Relaxed structures from a DFT study of As on Ba's site in BaTiO3 (R3m)

They can include metastable forms and reference structures, such as a clean host or a free molecule. Learned potentials proposed many of the starting structures, and made any amorphous part.

A periodic cell (AsBa11O36Ti12, charge +3), relaxed in r2SCAN:
60
Lattice="-5.6797 6.5584 -4.6628 2.8399 8.198 4.6628 5.6797 6.5584 -4.6628" pbc="T T T"
O 1.235 12.421 -7.259
O -0.001 14.537 -7.265
Ba 0.046 9.834 -6.968
O -2.876 9.808 -6.934
O 2.796 9.886 -6.95
Ti 2.999 8.14 -5.682
Ti -0.097 13.069 -5.592
O 1.335 13.887 -4.76
O -0.02 11.463 -4.67
O -3.223 6.577 -4.601
Ba 0.042 6.578 -4.601
O 2.803 6.569 -4.601
O -4.469 8.687 -4.612
O -1.563 8.941 -4.619
O 1.352 9.026 -4.592
O 4.156 9.073 -4.643
Ba -2.838 11.465 -4.578
Ba 2.827 11.523 -4.61
O 4.235 13.924 -4.566
Ba 0.045 16.411 -4.635
O 1.384 18.83 -4.605
O 2.823 16.343 -4.535
As -4.714 7.12 -3.817
Ti 3.031 4.991 -3.498
Ti 0.129 9.815 -3.404
Ti 5.591 10.029 -3.44
Ti 3.006 14.816 -3.434
O -1.559 5.771 -2.357
O 7.008 10.536 -2.381
Ba 0.046 3.285 -2.292
O 4.172 5.683 -2.261
O 1.343 5.751 -2.273
O 0.004 8.208 -2.275
Ba 2.852 8.191 -2.264
O 1.373 10.637 -2.322
O 4.244 10.598 -2.285
O -1.451 10.699 -2.261
O 2.824 13.047 -2.259
O -2.844 13.093 -2.305
Ba 0.014 13.125 -2.271
Ba 5.747 13.165 -2.259
O 4.243 15.547 -2.275
O 1.385 15.527 -2.236
Ba -2.64 8.352 -2.095
Ti 0.138 16.467 -1.267
Ti 0.143 6.592 -1.128
Ti 2.919 11.565 -1.095
Ti -2.699 11.659 -1.106
O -0.02 4.867 0.013
O 1.366 7.328 0.022
O 4.245 7.366 0.002
O -1.406 12.241 0.026
O 1.402 12.328 0.045
O 4.22 12.263 0.002
Ba 0.055 9.831 0.053
O 2.811 9.799 0.068
Ti 2.883 8.324 1.321
Ti 0.13 12.963 1.253
O 4.264 9.01 2.278
O 1.401 9.054 2.384

A periodic cell (AsBa11O36Ti12, charge +1), relaxed in r2SCAN:
60
Lattice="-5.6797 6.5584 -4.6628 2.8399 8.198 4.6628 5.6797 6.5584 -4.6628" pbc="T T T"
O -2.826 9.847 -6.955
Ba -0.08 9.878 -6.972
O 1.42 17.198 -6.96
O 2.859 9.821 -6.937
O -1.388 12.298 -6.889
O 1.458 12.273 -6.93
O 0.024 14.722 -6.896
Ti -0.037 13.137 -5.957
Ti 2.618 8.336 -5.884
Ti -3.013 8.152 -5.755
As 4.861 7.031 -4.953
O -2.787 6.539 -4.606
Ba -0.04 6.573 -4.621
O 3.117 6.568 -4.618
O 4.387 8.777 -4.626
O -4.193 9.005 -4.634
O -1.372 9.022 -4.585
O 1.477 8.993 -4.617
O 0.026 11.434 -4.579
Ba 2.815 11.518 -4.61
O -1.423 13.943 -4.596
O 1.456 13.93 -4.593
O 2.864 16.355 -4.585
O 1.456 18.804 -4.639
Ti -2.994 5.02 -3.529
Ti -0.137 9.912 -3.491
Ti 2.708 14.818 -3.516
Ti 2.754 4.838 -3.389
Ti 5.712 9.943 -3.389
Ba -0.03 3.304 -2.301
O -1.388 5.745 -2.271
O 1.489 5.737 -2.335
Ba -2.87 8.223 -2.293
Ba 2.813 8.216 -2.279
O -1.379 10.633 -2.288
O 4.301 10.592 -2.335
O -2.819 13.061 -2.271
Ba -0.035 13.14 -2.314
Ba 5.648 13.124 -2.299
O 1.471 15.55 -2.306
O -1.36 15.588 -2.274
O 4.308 15.569 -2.263
O 0.032 8.151 -2.244
O 1.467 10.659 -2.24
O 2.869 13.069 -2.25
Ti -0.124 6.616 -1.172
Ti 2.716 11.546 -1.159
Ti -2.887 11.648 -1.087
Ba 2.821 4.933 0.035
O -1.368 7.338 0.032
Ba -0.029 9.844 0.009
Ba 5.654 9.851 0.035
O 1.449 12.289 0.033
O 0.003 4.829 0.058
O 1.452 7.402 0.125
O 2.838 9.808 0.128
O -1.383 12.275 0.062
O 4.325 12.349 0.066
Ti 2.875 8.177 1.087
O 1.546 8.949 2.615

A periodic cell (AsBa11O36Ti12, charge +2, atomic moments summing to 0.8 μB), relaxed in r2SCAN:
60
Lattice="-5.6797 6.5584 -4.6628 2.8399 8.198 4.6628 5.6797 6.5584 -4.6628" pbc="T T T"
O 1.277 12.433 -7.213
O 0.035 14.567 -7.218
Ba 0.045 9.852 -6.971
O 2.789 9.895 -6.955
O -2.882 9.805 -6.919
Ti -2.71 8.268 -5.874
Ti 2.99 8.139 -5.691
Ti -0.047 13.096 -5.613
O 4.155 9.057 -4.651
O -0.002 11.475 -4.676
O 1.353 13.897 -4.704
O -3.178 6.595 -4.572
Ba 0.042 6.575 -4.607
O 2.792 6.565 -4.608
O -4.426 8.722 -4.578
O -1.521 8.97 -4.622
O 1.357 9.027 -4.593
Ba -2.825 11.477 -4.589
Ba 2.845 11.508 -4.602
O 4.228 13.922 -4.573
Ba 0.039 16.412 -4.616
O 2.812 16.344 -4.548
As -4.87 7.023 -3.941
Ti 3.028 4.985 -3.494
Ti 2.987 14.816 -3.456
Ti -2.723 4.808 -3.4
Ti 0.121 9.815 -3.41
Ti 5.644 9.992 -3.422
O 7.022 10.576 -2.352
Ba 0.041 3.274 -2.272
O 4.172 5.685 -2.268
O -1.522 5.754 -2.336
O 1.348 5.751 -2.274
O -0.005 8.203 -2.281
Ba 2.872 8.191 -2.271
O 1.372 10.636 -2.321
O 4.257 10.591 -2.281
O -1.458 10.693 -2.272
O 2.83 13.044 -2.257
O -2.846 13.092 -2.318
Ba 0.012 13.136 -2.259
Ba 5.745 13.161 -2.265
O 4.226 15.548 -2.287
Ba -2.706 8.305 -2.161
O 1.375 15.534 -2.22
Ti 0.136 6.587 -1.134
Ti -2.712 11.643 -1.122
Ti 2.916 11.557 -1.094
O -0.006 4.855 0.026
O 1.364 7.333 0.016
O 4.262 7.373 -0.009
Ba 0.034 9.838 0.042
O -1.423 12.238 0.015
O 1.394 12.335 0.046
O 4.216 12.259 0.009
O 2.804 9.802 0.062
O 7.056 12.268 0.059
Ti 2.881 8.316 1.317
O 4.251 9.008 2.28
O 1.388 9.052 2.366

A periodic cell (AsBa25O78Ti26, charge +3), relaxed in r2SCAN:
130
Lattice="-2.8399 11.4772 -4.6628 -8.5196 -1.6396 -9.3255 -5.6797 6.5584 9.3255" pbc="T T T"
O -10.106 9.152 -11.875
O -9.939 4.113 -11.545
Ti -11.411 9.799 -10.198
O -9.96 10.632 -9.375
O -11.298 8.217 -9.262
O -12.715 10.685 -9.263
O -8.472 3.265 -9.231
O -9.935 5.757 -9.184
Ba -8.442 8.232 -9.178
O -7.079 10.675 -9.155
O -14.132 13.121 -9.187
Ti -11.266 6.464 -8.066
Ti -8.565 1.848 -8.027
Ti -8.333 11.56 -8.02
O -8.461 -0.198 -7.201
O -7.112 2.343 -6.97
O -9.864 2.416 -6.878
O -11.293 4.924 -6.866
Ba -8.457 4.981 -6.873
O -9.916 7.398 -6.875
O -7.1 7.404 -6.864
Ba -11.288 9.848 -6.88
O -8.513 9.839 -6.872
Ba -5.586 9.894 -6.86
O -9.921 12.304 -6.855
O -5.679 4.89 -6.844
O -12.773 7.42 -6.834
O -12.698 12.318 -6.848
Ti -11.286 13.136 -5.862
Ti -8.386 8.264 -5.788
Ti -11.434 3.311 -5.688
Ti -5.511 3.39 -5.708
Ba -8.451 1.671 -4.552
O -4.255 4.111 -4.551
Ba -11.291 6.592 -4.6
Ba -5.622 6.614 -4.569
O -7.096 9.019 -4.579
Ba -14.141 11.477 -4.59
Ba -8.45 11.5 -4.572
O -15.578 13.861 -4.583
O -5.648 1.632 -4.494
O -9.858 4.118 -4.506
O -7.079 4.107 -4.528
O -8.483 6.537 -4.499
O -12.746 9.036 -4.527
O -4.22 9.019 -4.546
O -9.951 9.059 -4.489
O -11.329 11.477 -4.494
O -5.665 11.476 -4.516
O -12.78 14.005 -4.54
O -9.88 13.954 -4.499
Ti -8.441 4.933 -3.511
Ti -11.265 9.909 -3.484
Ti -2.693 5.029 -3.428
Ti -5.508 9.981 -3.445
Ti -14.037 14.616 -3.37
O -12.716 5.761 -2.308
Ba -14.151 8.246 -2.25
Ba -8.417 8.241 -2.264
O -12.901 15.604 -2.288
O -4.243 0.802 -2.219
O -2.814 3.231 -2.175
Ba -11.318 3.31 -2.234
O -8.463 3.256 -2.176
Ba -5.601 3.314 -2.231
O -9.922 5.739 -2.15
O -7.042 5.752 -2.169
O -4.249 5.764 -2.173
O -5.649 8.163 -2.179
Ba -2.825 8.21 -2.228
O -4.312 10.629 -2.19
O -12.797 10.717 -2.185
O -9.904 10.681 -2.18
O -7.101 10.682 -2.187
Ba -11.264 13.143 -2.213
Ba -5.662 13.136 -2.236
O -14.221 13.167 -2.207
O -11.36 8.216 -2.149
O -8.477 13.098 -2.149
Ti -5.63 6.593 -1.177
Ti -11.183 6.661 -1.199
Ti -8.458 11.5 -1.163
Ti -14.056 11.502 -1.06
Ti -2.651 1.733 -1.033
O -1.448 2.531 0.099
O -11.702 4.945 0.138
Ba -8.43 4.952 0.116
Ba -2.847 4.957 0.084
O -12.934 7.051 0.114
O -10.033 7.328 0.136
Ba -5.652 9.833 0.104
Ba -11.265 9.89 0.133
O -12.808 12.29 0.084
O -11.354 14.74 0.13
Ba -8.482 14.785 0.108
O -4.25 2.473 0.16
O -5.647 4.899 0.186
O -7.122 7.405 0.164
O -4.206 7.42 0.171
O -8.498 9.81 0.16
O -9.941 12.312 0.159
O -7.024 12.317 0.153
As -13.208 5.49 0.896
Ti -5.64 3.295 1.154
Ti -8.364 8.284 1.265
Ti -11.203 13.209 1.259
Ti -5.748 13.198 1.264
Ba -5.622 6.586 2.439
Ba -8.456 11.536 2.441
O -9.944 13.938 2.42
O -7.022 13.937 2.417
O -8.457 16.374 2.439
O -7.109 4.113 2.494
O -4.174 4.125 2.503
O -8.473 6.55 2.5
O -7.078 9.032 2.454
O -9.918 9.063 2.5
O -5.619 11.465 2.473
Ba -11.097 6.702 2.631
Ti -8.332 5.001 3.632
Ti -5.55 9.894 3.552
Ti -8.443 14.978 3.663
O -7.085 5.72 4.777
O -4.18 5.727 4.763
O -5.644 8.17 4.808
Ba -8.414 8.263 4.798
O -7.088 10.688 4.818
O -8.494 13.095 4.807
Ti -5.59 6.71 6.05
O -7.044 7.404 7.111

A periodic cell (AsBa25O78Ti26, charge +1), relaxed in r2SCAN:
130
Lattice="-2.8399 11.4772 -4.6628 -8.5196 -1.6396 -9.3255 -5.6797 6.5584 9.3255" pbc="T T T"
O -9.987 4.126 -11.515
O -9.964 9.038 -11.505
Ti -11.402 9.864 -10.611
Ba -8.569 8.22 -9.27
O -8.603 3.216 -9.174
O -10.006 5.765 -9.174
O -11.399 8.186 -9.178
O -12.863 10.711 -9.175
O -9.955 10.694 -9.185
O -7.148 10.691 -9.194
Ti -11.407 6.597 -8.199
Ti -8.627 11.505 -8.187
Ti -8.402 1.703 -8.099
Ba -11.421 9.87 -6.951
O -10.026 2.47 -6.876
O -7.154 2.471 -6.878
Ba -8.561 4.949 -6.934
O -8.57 9.844 -6.851
Ba -5.746 9.847 -6.927
O -10.004 12.335 -6.854
O -8.554 0.016 -6.834
O -11.405 4.909 -6.845
O -5.731 4.903 -6.84
O -9.965 7.422 -6.849
O -7.177 7.425 -6.839
O -12.806 12.345 -6.847
Ti -11.398 3.293 -5.875
Ti -8.586 8.224 -5.865
Ti -5.658 3.35 -5.796
Ti -11.457 13.154 -5.84
Ba -8.578 1.671 -4.596
Ba -11.412 6.598 -4.612
Ba -5.738 6.571 -4.61
Ba -14.241 11.523 -4.61
Ba -8.61 11.49 -4.591
O -5.458 11.522 -4.558
O -5.731 1.631 -4.514
O -9.968 4.144 -4.527
O -7.185 4.136 -4.517
O -4.318 4.121 -4.524
O -8.565 6.575 -4.515
O -4.334 9.006 -4.512
O -12.808 9.065 -4.511
O -10.01 9.062 -4.517
O -7.094 9.126 -4.508
O -11.402 11.483 -4.51
O -15.631 13.941 -4.536
O -12.844 13.979 -4.525
O -9.936 13.995 -4.505
Ti -14.347 14.845 -3.578
Ti -8.615 4.96 -3.522
Ti -2.854 4.992 -3.516
Ti -11.418 9.854 -3.519
Ti -5.678 9.718 -3.435
Ba -11.431 3.323 -2.264
Ba -5.805 3.331 -2.281
Ba -14.233 8.249 -2.269
Ba -8.588 8.219 -2.271
Ba -2.869 8.242 -2.285
Ba -11.445 13.156 -2.277
O -4.28 0.849 -2.189
O -8.573 3.284 -2.179
O -2.887 3.283 -2.189
O -12.787 5.794 -2.218
O -10.001 5.778 -2.201
O -7.112 5.8 -2.169
O -4.34 5.781 -2.172
O -11.404 8.207 -2.187
O -5.72 8.24 -2.206
O -12.854 10.694 -2.175
O -9.952 10.716 -2.186
O -7.155 10.741 -2.214
O -4.291 10.683 -2.167
O -14.256 13.095 -2.173
O -8.562 13.143 -2.201
Ba -5.726 13.151 -2.237
O -12.775 15.64 -2.171
Ti -3.118 1.8 -1.156
Ti -11.474 6.568 -1.19
Ti -14.244 11.529 -1.191
Ti -8.555 11.511 -1.205
Ti -5.725 6.525 -1.143
As -0.858 0.496 -0.249
Ba -11.374 9.884 0.047
O -1.341 2.246 0.101
O -4.272 2.471 0.119
O -11.367 4.933 0.124
O -5.715 4.936 0.138
Ba -8.602 4.958 0.058
Ba -2.878 4.975 0.083
O -12.792 7.445 0.139
O -4.281 7.417 0.145
O -8.551 9.858 0.14
Ba -5.72 9.878 0.071
O -10.013 12.35 0.146
O -7.13 12.351 0.139
O -11.404 14.759 0.144
Ba -8.572 14.786 0.069
O -5.733 14.769 0.147
O -9.932 7.438 0.162
O -7.15 7.431 0.151
O -12.812 12.325 0.153
Ti -8.557 8.24 1.126
Ti -11.393 13.159 1.138
Ti -5.735 13.156 1.135
Ti -5.841 3.355 1.25
Ba -11.406 6.58 2.368
Ba -5.729 6.606 2.405
Ba -8.553 11.536 2.383
O -8.573 16.388 2.448
O -7.12 4.131 2.452
O -4.284 4.138 2.466
O -8.549 6.561 2.492
O -10.014 9.064 2.497
O -7.126 9.07 2.495
O -4.337 9.057 2.488
O -5.731 11.482 2.487
O -9.978 13.977 2.477
O -7.177 13.984 2.482
Ti -8.639 4.995 3.516
Ti -5.731 9.877 3.47
Ti -8.574 14.86 3.47
Ba -8.564 8.236 4.714
O -4.332 5.782 4.803
O -7.183 10.704 4.819
O -8.576 13.1 4.823
O -7.131 5.804 4.851
O -5.756 8.202 4.851
Ti -5.69 6.566 5.796
O -7.046 7.349 7.342

A periodic cell (AsBa25O78Ti26, charge +2, atomic moments summing to 0.8 μB), relaxed in r2SCAN:
130
Lattice="-2.8399 11.4772 -4.6628 -8.5196 -1.6396 -9.3255 -5.6797 6.5584 9.3255" pbc="T T T"
O -10.073 9.161 -11.833
O -9.946 4.102 -11.552
Ti -11.371 9.824 -10.232
O -11.309 8.218 -9.284
O -9.959 10.635 -9.331
O -12.711 10.68 -9.285
O -8.475 3.251 -9.235
O -9.95 5.746 -9.196
Ba -8.456 8.22 -9.191
O -7.1 10.665 -9.176
O -14.14 13.114 -9.198
Ti -11.262 6.481 -8.075
Ti -8.359 11.55 -8.057
Ti -8.533 1.812 -8.023
O -8.441 -0.174 -7.168
O -7.112 2.383 -6.953
O -9.862 2.404 -6.896
O -11.308 4.912 -6.883
O -5.69 4.889 -6.857
Ba -8.469 4.967 -6.884
O -9.96 7.378 -6.908
O -7.123 7.391 -6.874
Ba -11.312 9.843 -6.898
O -8.533 9.822 -6.878
Ba -5.603 9.89 -6.873
O -12.714 12.313 -6.857
O -9.942 12.302 -6.859
O -12.79 7.415 -6.847
Ti -11.305 13.133 -5.868
Ti -8.394 8.266 -5.787
Ti -11.441 3.311 -5.7
Ti -5.53 3.369 -5.736
Ba -8.47 1.668 -4.563
O -4.272 4.101 -4.563
Ba -11.309 6.582 -4.596
Ba -5.636 6.601 -4.576
O -7.125 9.004 -4.596
O -4.247 9.002 -4.562
Ba -14.162 11.481 -4.597
Ba -8.47 11.495 -4.584
O -15.606 13.858 -4.595
O -5.672 1.623 -4.515
O -9.873 4.114 -4.515
O -7.099 4.11 -4.53
O -8.507 6.532 -4.509
O -12.749 9.034 -4.518
O -9.965 9.044 -4.503
O -11.344 11.469 -4.501
O -5.693 11.469 -4.536
O -9.893 13.95 -4.506
O -12.801 14.007 -4.54
Ti -8.453 4.931 -3.512
Ti -11.301 9.888 -3.507
Ti -2.707 5.008 -3.436
Ti -5.519 9.982 -3.446
Ti -14.055 14.663 -3.365
O -12.743 5.751 -2.31
Ba -8.441 8.229 -2.27
Ba -5.644 13.133 -2.251
O -12.872 15.585 -2.272
O -4.273 0.792 -2.242
O -2.832 3.231 -2.191
Ba -11.339 3.32 -2.224
O -8.48 3.255 -2.18
Ba -5.617 3.308 -2.245
O -7.06 5.751 -2.175
O -4.264 5.756 -2.185
Ba -14.157 8.229 -2.237
O -5.662 8.165 -2.194
Ba -2.822 8.222 -2.244
O -4.321 10.625 -2.217
O -12.804 10.71 -2.194
O -9.906 10.676 -2.18
O -7.107 10.672 -2.201
Ba -11.287 13.137 -2.226
O -8.483 13.092 -2.164
O -14.234 13.164 -2.214
O -9.947 5.738 -2.141
O -11.371 8.201 -2.139
Ti -11.207 6.649 -1.151
Ti -5.622 6.6 -1.18
Ti -8.475 11.495 -1.181
Ti -14.071 11.496 -1.074
Ti -2.676 1.728 -1.039
O -4.259 2.467 0.144
O -1.46 2.511 0.077
Ba -8.447 4.947 0.105
Ba -2.839 4.95 0.076
O -12.896 7.082 0.142
O -9.994 7.352 0.134
O -4.234 7.41 0.148
Ba -5.651 9.843 0.091
Ba -11.286 9.886 0.118
O -12.819 12.28 0.077
O -9.951 12.306 0.147
O -7.028 12.313 0.142
O -11.367 14.73 0.122
Ba -8.494 14.784 0.095
O -5.656 4.889 0.177
O -11.663 4.953 0.161
O -7.127 7.405 0.159
O -8.502 9.808 0.155
As -13.362 5.403 0.774
Ti -5.65 3.294 1.152
Ti -8.396 8.265 1.232
Ti -11.222 13.198 1.246
Ti -5.756 13.197 1.249
Ba -5.636 6.584 2.431
Ba -8.471 11.531 2.43
O -9.961 13.927 2.41
O -7.036 13.928 2.402
O -8.479 16.365 2.417
O -7.113 4.107 2.484
O -4.182 4.117 2.485
O -8.494 6.543 2.484
O -7.086 9.034 2.453
O -9.939 9.054 2.485
O -5.633 11.457 2.467
Ba -11.176 6.658 2.562
Ti -5.591 9.868 3.526
Ti -8.36 4.995 3.606
Ti -8.465 14.968 3.654
O -4.188 5.721 4.744
O -7.107 5.716 4.757
O -5.655 8.169 4.797
Ba -8.441 8.252 4.777
O -7.1 10.679 4.808
O -8.511 13.082 4.796
Ti -5.616 6.7 6.052
O -7.07 7.396 7.087

A periodic cell (AsBa11O36Ti12, charge +1), relaxed in r2SCAN:
60
Lattice="-5.6797 6.5584 -4.6628 2.8399 8.198 4.6628 5.6797 6.5584 -4.6628" pbc="T T T"
Ba -0.006 9.855 -6.989
O 1.413 17.142 -6.986
O -2.861 9.761 -6.905
O 2.883 9.774 -6.928
O -1.431 12.258 -6.896
O 1.441 12.251 -6.926
O 0 14.697 -6.857
Ti -0.025 13.113 -5.975
Ti 2.731 8.255 -5.852
Ti -2.741 8.247 -5.848
Ba 0.002 6.568 -4.66
O 4.441 8.782 -4.675
O -2.783 6.47 -4.573
O 2.804 6.479 -4.576
O -1.466 8.987 -4.619
O 1.498 8.985 -4.635
O 0.005 11.398 -4.582
Ba 2.838 11.478 -4.643
O -1.428 13.931 -4.562
O 1.455 13.903 -4.594
O 4.25 13.922 -4.606
O 2.838 16.333 -4.586
Ba -0.008 16.392 -4.636
O 1.412 18.787 -4.624
Ti 2.827 14.73 -3.62
Ti -2.954 5.008 -3.534
Ti -0.034 9.946 -3.424
Ti 5.684 9.952 -3.412
Ba 0.006 3.381 -2.384
O -1.401 5.736 -2.27
O 1.416 5.738 -2.263
O 0.017 8.142 -2.265
Ba -2.863 8.201 -2.338
Ba 2.86 8.184 -2.349
O -1.376 10.606 -2.292
O 1.428 10.629 -2.286
O 4.274 10.584 -2.344
O -2.839 12.993 -2.289
O 2.859 13.057 -2.261
Ba 5.699 13.144 -2.292
Ba -0.029 13.153 -2.306
O 1.361 15.556 -2.274
O 4.33 15.562 -2.277
Ti -0.018 6.563 -1.263
Ti -2.846 11.63 -1.094
Ti 2.779 11.564 -1.145
As -0.002 0.796 -0.538
O 1.27 2.219 -0.002
Ba 2.827 4.921 0.022
Ba -0.009 9.836 0.021
O -1.402 12.237 0.044
O 1.449 12.256 0.007
O 4.286 12.269 0.039
O 0.007 4.84 0.064
O 1.422 7.394 0.108
O 2.85 9.78 0.094
Ti 2.838 8.175 1.058
Ti 5.717 13.185 1.089
O 1.597 8.971 2.593
O 4.102 8.972 2.6

A periodic cell (AsBa11O36Ti12, charge +1), relaxed in r2SCAN:
60
Lattice="-5.6797 6.5584 -4.6628 2.8399 8.198 4.6628 5.6797 6.5584 -4.6628" pbc="T T T"
O 1.442 12.256 -6.951
O -2.849 9.758 -6.904
O 2.882 9.783 -6.927
O -1.417 12.262 -6.928
O 0.006 14.706 -6.905
Ti -0.057 13.112 -5.996
Ti 2.676 8.276 -5.858
O 1.447 8.989 -4.657
Ba 2.812 11.487 -4.657
O 1.415 18.795 -4.661
O -2.794 6.491 -4.605
O 2.82 6.504 -4.605
O 4.321 8.791 -4.573
O -1.454 9.017 -4.588
O -0.001 11.411 -4.61
O -1.435 13.903 -4.635
O 1.454 13.917 -4.613
O 4.252 13.919 -4.631
O 2.844 16.337 -4.613
Ti -2.973 5.017 -3.561
Ti 2.818 14.739 -3.64
Ti -0.141 9.895 -3.519
Ti 5.666 9.986 -3.398
Ba -2.881 8.196 -2.366
O -4.255 10.594 -2.37
Ba 2.798 18.052 -2.351
O -1.4 5.752 -2.288
O 1.417 5.758 -2.27
O 0.013 8.159 -2.272
Ba 2.818 8.198 -2.321
O -1.388 10.623 -2.304
O 4.291 10.621 -2.33
O 1.467 10.652 -2.281
O -2.822 13.02 -2.306
Ba -0.013 13.116 -2.349
O 2.872 13.071 -2.274
Ba 5.7 13.169 -2.315
O -1.336 15.5 -2.325
O 1.438 15.566 -2.281
O 4.354 15.561 -2.308
Ti -0.044 6.581 -1.27
Ti 0.008 16.342 -1.315
Ti 2.726 11.542 -1.193
Ti -2.836 11.647 -1.123
As -0.222 0.852 -0.329
O 1.136 2.166 -0.112
O -0.009 4.837 0.041
Ba 2.81 4.93 -0.024
Ba -0.005 9.84 -0.01
Ba 5.671 9.837 -0.003
O -1.404 12.245 0.033
O 1.442 12.273 -0.003
Ba 2.812 14.759 -0.015
O 1.434 7.422 0.137
O 2.856 9.796 0.084
O 4.31 12.308 0.061
Ti 2.901 8.194 1.058
Ti 5.676 13.182 1.059
Ba 2.844 11.575 2.252
O 1.719 9.05 2.675

A periodic cell (AsBa11O36Ti12, charge +3), relaxed in HSE06:
60
Lattice="-5.6797 6.5584 -4.6628 2.8399 8.198 4.6628 5.6797 6.5584 -4.6628" pbc="T T T"
O 1.22 12.427 -7.273
O -0.009 14.517 -7.282
Ba 0.054 9.835 -6.975
O 2.796 9.891 -6.964
O -2.879 9.789 -6.922
Ti 3.04 8.124 -5.707
Ti -0.097 13.068 -5.576
O 1.304 13.87 -4.77
O 4.124 9.063 -4.663
O -0.027 11.466 -4.668
O -3.248 6.581 -4.595
Ba 0.055 6.589 -4.59
O 2.811 6.564 -4.605
O -1.582 8.942 -4.619
O 1.317 9.04 -4.572
Ba -2.834 11.471 -4.576
Ba 2.841 11.53 -4.621
Ba 0.064 16.422 -4.627
O 4.21 13.932 -4.543
O 2.816 16.322 -4.504
As -4.667 7.146 -3.773
Ti 3.062 5 -3.514
Ti 0.152 9.821 -3.415
Ti 5.589 10.04 -3.438
Ti 3.03 14.838 -3.424
O -1.58 5.762 -2.365
O 6.974 10.519 -2.394
Ba 0.065 3.292 -2.297
O 4.149 5.667 -2.275
O 1.318 5.759 -2.262
O -0.008 8.205 -2.26
Ba 2.852 8.194 -2.276
O 1.354 10.633 -2.333
O 4.235 10.591 -2.288
O -2.84 13.083 -2.296
Ba 0.026 13.13 -2.263
Ba 5.771 13.173 -2.269
O 4.238 15.541 -2.271
O -1.486 10.708 -2.24
O 2.824 13.031 -2.245
O 1.38 15.524 -2.208
Ba -2.609 8.378 -2.061
Ti 0.159 16.478 -1.257
Ti 0.159 6.602 -1.141
Ti 2.944 11.592 -1.116
Ti -2.672 11.687 -1.117
O -0.028 4.848 0.023
O 1.345 7.312 0.01
O 4.243 7.358 -0.01
Ba 0.066 9.839 0.04
O -1.409 12.235 0.017
O 4.206 12.249 -0.012
O 1.187 2.107 0.054
O 2.807 9.766 0.081
O 1.401 12.326 0.051
O 7.056 12.277 0.068
Ti 2.921 8.344 1.294
Ti 0.151 12.956 1.254
O 4.261 9 2.248
O 1.402 9.06 2.386

A periodic cell (AsBa11O36Ti12, charge +2, net moment 1 μB), relaxed in HSE06:
60
Lattice="-5.6797 6.5584 -4.6628 2.8399 8.198 4.6628 5.6797 6.5584 -4.6628" pbc="T T T"
O 1.265 12.438 -7.205
O 0.035 14.55 -7.215
Ba 0.05 9.852 -6.979
O 2.785 9.899 -6.965
O -2.887 9.782 -6.899
Ti -2.688 8.279 -5.856
Ti 3.032 8.127 -5.721
Ti -0.034 13.102 -5.588
O 4.126 9.041 -4.672
O -0.006 11.481 -4.678
O 1.331 13.885 -4.702
Ba 0.049 6.581 -4.609
O 2.794 6.557 -4.619
O -4.44 8.711 -4.562
O -1.536 8.978 -4.612
O 1.322 9.041 -4.573
Ba -2.818 11.494 -4.597
Ba 2.862 11.508 -4.609
O 4.203 13.929 -4.556
Ba 0.057 16.426 -4.611
O -3.193 6.6 -4.55
O 2.807 16.32 -4.524
As -4.842 7.035 -3.906
Ti 3.057 5.003 -3.517
Ti 3.012 14.836 -3.456
Ti -2.699 4.805 -3.39
Ti 0.146 9.823 -3.43
Ti 5.657 10.001 -3.413
O 6.998 10.566 -2.359
Ba 0.06 3.283 -2.277
O -1.536 5.744 -2.335
O 4.15 5.674 -2.286
O 1.324 5.758 -2.27
O -0.018 8.198 -2.271
Ba 2.879 8.194 -2.287
O 1.35 10.629 -2.329
O 4.247 10.582 -2.28
O -1.495 10.704 -2.251
O -2.847 13.08 -2.318
Ba 5.759 13.166 -2.286
O 4.22 15.541 -2.286
O 2.825 13.02 -2.241
Ba 0.021 13.144 -2.248
O 1.359 15.531 -2.191
Ba -2.683 8.323 -2.139
Ti 0.156 6.606 -1.162
Ti 2.948 11.577 -1.121
Ti -2.686 11.673 -1.141
O -0.01 4.824 0.04
O 1.341 7.318 0
O 4.262 7.371 -0.021
Ba 0.049 9.848 0.028
O -1.434 12.235 0.009
O 4.2 12.24 -0.003
O 2.799 9.768 0.075
O 1.383 12.337 0.058
O 7.039 12.27 0.067
Ti 2.916 8.337 1.286
O 4.238 8.996 2.254
O 1.382 9.058 2.365

A periodic cell (AsBa11O36Ti12, charge +1), relaxed in HSE06:
60
Lattice="-5.6797 6.5584 -4.6628 2.8399 8.198 4.6628 5.6797 6.5584 -4.6628" pbc="T T T"
O -2.817 9.853 -6.963
Ba -0.094 9.87 -6.98
O 1.421 17.191 -6.963
O 2.848 9.808 -6.926
O -1.37 12.296 -6.864
O 1.467 12.271 -6.927
O 0.032 14.71 -6.872
Ti -0.02 13.129 -6.001
Ti 2.604 8.344 -5.884
Ti -3.039 8.169 -5.766
As 4.858 7.032 -4.953
O 1.47 18.771 -4.652
O -2.787 6.529 -4.601
Ba -0.059 6.573 -4.624
O 3.13 6.561 -4.607
O 4.398 8.769 -4.616
O -4.164 9.01 -4.643
O -1.347 9.028 -4.576
O 1.487 8.988 -4.616
O 0.035 11.423 -4.569
Ba 2.809 11.529 -4.611
O 1.476 13.931 -4.578
O 2.868 16.329 -4.576
Ti -0.15 9.925 -3.514
Ti 2.689 14.837 -3.521
Ti 2.722 4.83 -3.388
Ti 5.706 9.972 -3.383
Ba -0.056 3.314 -2.304
O 1.51 5.731 -2.338
O -1.364 5.76 -2.25
Ba -2.873 8.242 -2.304
Ba 2.806 8.219 -2.291
O -1.357 10.623 -2.298
O 4.315 10.581 -2.336
O -2.823 13.036 -2.265
Ba -0.049 13.143 -2.343
Ba 5.633 13.138 -2.302
O 1.481 15.538 -2.309
O -1.34 15.607 -2.262
O 0.039 8.14 -2.232
O 1.484 10.665 -2.224
O 2.871 13.045 -2.229
O 4.315 15.572 -2.248
Ti -0.149 6.642 -1.185
Ti 2.679 11.556 -1.167
Ti -2.912 11.66 -1.112
Ba 2.82 4.938 0.033
O -1.357 7.329 0.03
Ba -0.042 9.841 -0.009
Ba 5.648 9.845 0.029
O 1.442 12.29 0.033
O 0.009 4.804 0.076
O 1.469 7.407 0.144
O 4.235 7.402 0.088
O 2.839 9.804 0.144
O -1.372 12.277 0.063
O 4.345 12.353 0.083
Ti 2.869 8.185 1.055
Ti -0.182 13.22 1.089
O 1.54 8.955 2.634
